Relaxed structures: Co2PtPd

The amount of Li in Co2PtPd was varied, by putting it in place of one Pd atom in cells of 32 and 16 atoms. In each cell the atoms and the lattice relaxed.

Co2PtPd (P4/mmm), spin-polarized, relaxed in PBEsol:
{"group": "P4/mmm", "cell": {"a": 2.646, "c": 14.659}, "sites": [["Co", "1a", 0, 0, 0], ["Co", "1b", 0, 0, 0.5], ["Co", "2g", 0, 0, 0.2497], ["Pd", "2h", 0.5, 0.5, 0.1243], ["Pt", "2h", 0.5, 0.5, 0.3743]]}

Li substituting for Pd in Co2PtPd (P4/mmm), 12.5% Li, spin-polarized, relaxed in PBEsol:
{"group": "I4mm", "cell": {"a": 5.281, "c": 29.315}, "sites": [["Co", "8c", 0.2359, 0.2359, 0.7497], ["Co", "8c", 0.2389, 0.2389, 0.1254], ["Co", "8c", 0.2457, 0.2457, 0.3746], ["Co", "8c", 0.2467, 0.2467, 0.5002], ["Li", "2a", 0, 0, 0.6839], ["Pd", "2a", 0, 0, 0.1913], ["Pd", "2a", 0, 0, 0.3091], ["Pd", "2a", 0, 0, 0.814], ["Pd", "4b", 0, 0.5, 0.1878], ["Pd", "4b", 0, 0.5, 0.3119], ["Pt", "2a", 0, 0, 0.0612], ["Pt", "2a", 0, 0, 0.4373], ["Pt", "2a", 0, 0, 0.5663], ["Pt", "2a", 0, 0, 0.937], ["Pt", "4b", 0, 0.5, 0.0633], ["Pt", "4b", 0, 0.5, 0.4371]]}

Li substituting for Pd in Co2PtPd (P4/mmm), 25% Li, spin-polarized, relaxed in PBEsol:
16
Lattice="-2.6268 2.6268 0 -2.6268 -2.6268 0 2.6268 0 14.714" pbc="T T T"
Pd -1.313 -1.313 1.817
Pd -1.313 1.313 1.799
Co -2.627 0 3.668
Co 0 0 3.668
Pt -1.313 -1.313 5.509
Pt -1.313 1.313 5.508
Co -2.627 0 7.364
Co 0 0 7.364
Pt -1.313 -1.313 9.24
Pt -1.313 1.313 9.218
Co -2.627 0 11.052
Co 0 0 11.052
Li -1.313 -1.313 12.877
Pd -1.313 1.313 12.884
Co -2.627 0 14.704
Co 0 0 14.704
